Relaxed structures: CuGaW2O8

In CuGaW2O8, one O atom in 32 (next to 1 Cu and 2 W) was replaced by N, F or P. All runs used one cell of 48 atoms, in which the atoms and the lattice relaxed.

CuGaW2O8 (C2/c), relaxed in r2SCAN:
{"group": "C2/c", "cell": {"a": 9.21, "b": 11.37, "c": 4.914, "beta": 90.63}, "sites": [["Cu", "4e", 0, 0.1609, 0.75], ["Ga", "4e", 0, 0.3331, 0.25], ["O", "8f", 0.1178, 0.3183, 0.5825], ["O", "8f", 0.1215, 0.1951, 0.1087], ["O", "8f", 0.1352, 0.4399, 0.0773], ["O", "8f", 0.1439, 0.0487, 0.5572], ["W", "8f", 0.2491, 0.0902, 0.2452]]}

N substituting for O (next to 1 Cu and 2 W) in CuGaW2O8 (C2/c), 1 in 32, spin-polarized, relaxed in r2SCAN:
48
Lattice="4.5389 -5.6862 4.9252 4.5095 5.6602 4.9222 -4.6907 5.684 4.9136" pbc="T T T"
N 1.273 0.608 2.807
W 2.189 -0.991 3.625
Cu -0.011 1.808 3.66
O 3.408 3.458 4.396
O 3.438 -2.036 4.508
O -1.149 3.561 4.506
O 3.291 0.678 4.568
O -3.359 5.117 5.202
O 1.248 -0.601 5.252
O 1.158 4.98 5.294
O 1.029 2.205 5.46
Ga 4.492 -1.903 6.114
W 2.178 0.993 6.129
Ga -0.104 3.778 6.145
Cu 4.482 3.796 6.146
W -2.501 6.693 6.199
W 2.187 6.688 6.17
O 3.372 -3.463 6.84
O -1.211 2.202 6.874
O -1.172 7.768 6.936
O 3.266 -0.689 7.018
O 3.395 2.049 6.975
O -1.358 4.978 6.989
O 3.156 5.107 7.105
O 1.2 0.549 7.663
O 5.569 -2.054 7.769
O 5.732 0.667 7.755
O 0.959 3.614 7.789
O 1.115 6.353 7.755
O 5.551 3.443 7.896
W 2.212 -1.011 8.611
W 6.783 -1.038 8.632
Ga 4.426 1.834 8.614
Cu -0.133 1.874 8.616
W 2.177 4.647 8.64
Ga -0.172 7.571 8.582
O 3.338 3.456 9.32
O 3.216 0.623 9.434
O 7.733 0.532 9.571
O 3.117 6.225 9.566
O 5.531 2.029 10.222
O 1.089 4.998 10.218
O 0.909 7.734 10.24
O 0.923 2.215 10.331
Cu 4.435 3.776 11.083
W 2.114 6.693 11.092
O 3.083 5.119 12.027
O 5.52 3.47 12.847

N substituting for O (next to 1 Cu and 2 W) in CuGaW2O8 (C2/c), 1 in 32, spin-polarized, relaxed in PBEsol:
48
Lattice="4.5116 -5.6615 4.926 4.5114 5.6525 4.9159 -4.6624 5.6527 4.9067" pbc="T T T"
O -1.144 2.205 1.925
N 1.248 0.619 2.829
W 2.168 -0.969 3.625
Cu -0.009 1.842 3.658
O 3.42 3.46 4.402
O 3.424 -2.039 4.498
O -1.133 3.535 4.485
O 3.281 0.667 4.567
O -3.351 5.076 5.218
O 1.234 -0.606 5.267
O 1.173 4.979 5.283
O 1.022 2.19 5.44
Ga 4.475 -1.89 6.106
W 2.171 0.974 6.13
Ga -0.091 3.764 6.131
Cu 4.477 3.761 6.143
W -2.477 6.65 6.2
W 2.212 6.658 6.159
O -1.195 2.187 6.866
O -1.159 7.733 6.934
O 3.248 -0.674 7.015
O 3.387 2.048 6.968
O -1.348 4.964 6.98
O 3.177 5.085 7.075
O 1.183 0.561 7.682
O 1.136 6.325 7.746
O 5.553 -2.038 7.766
O 5.726 0.669 7.754
O 0.97 3.599 7.777
O 5.536 3.446 7.881
W 2.186 -0.996 8.61
W 6.769 -1.006 8.62
Ga 4.416 1.838 8.616
Cu -0.132 1.89 8.604
W 2.187 4.648 8.624
Ga -0.152 7.54 8.578
O 3.346 3.451 9.316
O 3.202 0.615 9.44
O 7.726 0.557 9.544
O 3.136 6.217 9.536
O 5.517 2.046 10.23
O 1.103 4.99 10.205
O 0.924 7.714 10.236
O 0.927 2.198 10.322
Cu 4.434 3.751 11.076
W 2.139 6.659 11.077
O 3.107 5.089 11.992
O 5.504 3.468 12.833

F substituting for O (next to 1 Cu and 2 W) in CuGaW2O8 (C2/c), 1 in 32, spin-polarized, relaxed in r2SCAN:
48
Lattice="4.5538 -5.695 4.9308 4.4975 5.668 4.9515 -4.7213 5.7137 4.9569" pbc="T T T"
O -1.168 2.22 1.959
F 1.238 0.616 2.841
W 2.292 -1.054 3.744
Cu -0.225 1.964 3.8
O 3.408 3.464 4.425
O 3.464 -2.124 4.541
O 3.263 0.652 4.544
O -1.179 3.664 4.583
O 1.236 -0.581 5.217
O -3.393 5.172 5.162
O 1.132 4.998 5.35
O 1.008 2.22 5.497
W -2.382 6.719 6.044
W 2.182 1.028 6.145
Ga 4.549 -1.942 6.213
Ga -0.135 3.812 6.218
Cu 4.518 3.88 6.167
W 2.165 6.697 6.215
O -1.26 2.243 6.883
O 3.257 -0.701 7.008
O 3.406 2.069 6.972
O -1.19 7.774 7.024
O -1.46 5.063 7.062
O 3.144 5.121 7.156
O 1.205 0.552 7.668
O 5.724 0.677 7.786
O 0.909 3.626 7.843
O 1.09 6.355 7.801
O 5.568 -2.094 7.858
O 5.578 3.494 7.946
O 0.955 9.128 7.957
W 2.168 -1.031 8.586
Ga 4.489 1.932 8.611
Ga -0.195 7.582 8.633
W 6.797 -1.042 8.689
Cu -0.137 1.812 8.653
W 2.15 4.666 8.683
O 3.309 3.458 9.338
O 3.239 0.717 9.426
O 7.726 0.534 9.614
O 3.083 6.229 9.63
O 5.538 2.052 10.273
O 1.05 4.984 10.285
O 0.87 7.73 10.285
O 0.896 2.191 10.474
Cu 4.365 3.814 11.133
W 2.074 6.704 11.162
O 3.044 5.134 12.103

F substituting for O (next to 1 Cu and 2 W) in CuGaW2O8 (C2/c), 1 in 32, spin-polarized, relaxed in PBEsol:
48
Lattice="4.5194 -5.6827 4.9143 4.491 5.6693 4.925 -4.7063 5.6923 4.9489" pbc="T T T"
O -1.132 2.199 1.967
F 1.204 0.57 2.749
W 2.287 -1.047 3.735
Cu -0.246 1.993 3.79
O 3.417 3.464 4.407
O 3.458 -2.142 4.524
O 3.234 0.657 4.513
O -1.201 3.672 4.561
O 1.214 -0.574 5.202
O -3.403 5.139 5.217
O 1.137 5.002 5.324
O 0.97 2.206 5.458
W -2.354 6.67 6.027
W 2.152 1.013 6.129
Cu 4.494 3.838 6.145
Ga 4.522 -1.924 6.197
Ga -0.125 3.792 6.191
W 2.181 6.677 6.189
O 3.386 2.07 6.942
O -1.246 2.222 6.884
O 3.206 -0.69 6.992
O -1.447 5.055 7.04
O -1.24 7.74 6.999
O 3.142 5.105 7.105
O 1.168 0.579 7.69
O 5.534 -2.098 7.835
O 5.706 0.664 7.759
O 0.91 3.608 7.824
O 1.086 6.345 7.777
O 5.56 3.503 7.898
W 2.097 -1.005 8.563
Cu -0.157 1.848 8.638
Ga 4.493 1.954 8.57
W 2.146 4.675 8.65
Ga -0.176 7.568 8.635
W 6.766 -1.017 8.651
O 3.316 3.468 9.326
O 3.213 0.723 9.424
O 7.704 0.553 9.555
O 3.087 6.238 9.574
O 1.043 4.987 10.249
O 5.497 2.074 10.26
O 0.87 7.733 10.274
O 0.908 2.17 10.417
Cu 4.349 3.795 11.084
W 2.087 6.674 11.125
O 3.042 5.101 12.037
O 5.441 3.449 12.815

P substituting for O (next to 1 Cu and 2 W) in CuGaW2O8 (C2/c), 1 in 32, spin-polarized, relaxed in r2SCAN:
48
Lattice="4.6682 -5.8039 4.9996 4.5632 5.6352 4.9035 -4.8349 5.7212 4.9052" pbc="T T T"
P 0.913 0.469 2.725
W 2.407 -1.234 3.661
Cu -0.238 1.913 3.798
O 3.473 3.486 4.439
O 3.34 0.618 4.549
O -1.195 3.554 4.515
O 3.655 -2.167 4.611
O -3.345 5.202 5.087
O 1.415 -0.728 5.27
O 1.102 4.963 5.282
O 1.059 2.154 5.526
W -2.421 6.865 5.975
W 2.218 0.919 6.129
Cu 4.55 4.61 6.126
Ga 4.648 -2.036 6.229
Ga -0.116 3.733 6.177
W 2.022 6.699 6.176
O 3.348 -3.553 6.836
O -1.252 2.135 6.878
O 3.459 1.901 6.993
O -1.411 4.92 7.007
O -1.287 7.805 7.014
O 3.378 -0.822 7.066
O 2.98 5.073 7.1
O 1.275 0.397 7.66
O 5.852 0.521 7.795
O 0.913 3.545 7.831
O 1.025 6.36 7.778
O 5.707 -2.177 7.856
O 0.942 9.106 7.921
O 5.814 3.168 8.015
W 2.305 -1.182 8.586
Cu -0.148 1.691 8.641
Ga 4.551 1.761 8.56
W 6.95 -1.167 8.709
W 2.137 4.553 8.698
Ga -0.242 7.594 8.683
O 3.368 3.389 9.277
O 3.33 0.522 9.441
O 3.065 6.13 9.609
O 7.795 0.416 9.656
O 5.506 1.921 10.299
O 1.046 2.219 10.321
O 1.067 4.919 10.276
O 0.893 7.666 10.271
Cu 4.508 3.783 11.121
W 2.067 6.632 11.133
O 3.088 5.015 12.092

P substituting for O (next to 1 Cu and 2 W) in CuGaW2O8 (C2/c), 1 in 32, spin-polarized, relaxed in PBEsol:
48
Lattice="4.6481 -5.7699 4.9844 4.5552 5.6221 4.9006 -4.8225 5.698 4.91" pbc="T T T"
P 0.877 0.464 2.718
W 2.394 -1.208 3.654
Cu -0.229 1.936 3.797
O 3.313 0.611 4.535
O -1.193 3.539 4.511
O 3.479 3.491 4.451
O 3.648 -2.156 4.59
O -3.338 5.166 5.105
O 1.389 -0.729 5.266
O 1.108 4.961 5.279
O 1.041 2.147 5.508
W -2.41 6.816 5.993
W 2.201 0.907 6.125
Cu 4.533 4.591 6.103
Ga 4.635 -2.024 6.219
Ga -0.118 3.727 6.174
W 2.029 6.673 6.171
O 3.343 -3.525 6.826
O -1.238 2.133 6.893
O 3.355 -0.795 7.043
O 3.441 1.906 6.978
O -1.416 4.938 6.994
O -1.287 7.788 7.026
O 2.988 5.062 7.083
O 1.247 0.413 7.668
O 5.839 0.522 7.789
O 0.912 3.537 7.828
O 1.037 6.329 7.784
O 5.687 -2.168 7.853
O 0.928 9.078 7.907
O 5.801 3.169 8.001
Ga 4.528 1.773 8.55
W 2.28 -1.157 8.569
Cu -0.142 1.731 8.642
W 6.93 -1.132 8.691
W 2.133 4.566 8.693
Ga -0.238 7.572 8.692
O 3.371 3.395 9.276
O 3.307 0.519 9.429
O 7.779 0.454 9.622
O 3.071 6.131 9.593
O 5.477 1.94 10.296
O 1.039 2.21 10.304
O 1.066 4.916 10.274
O 0.892 7.645 10.277
Cu 4.486 3.735 11.104
W 2.077 6.607 11.132
O 3.087 4.997 12.062
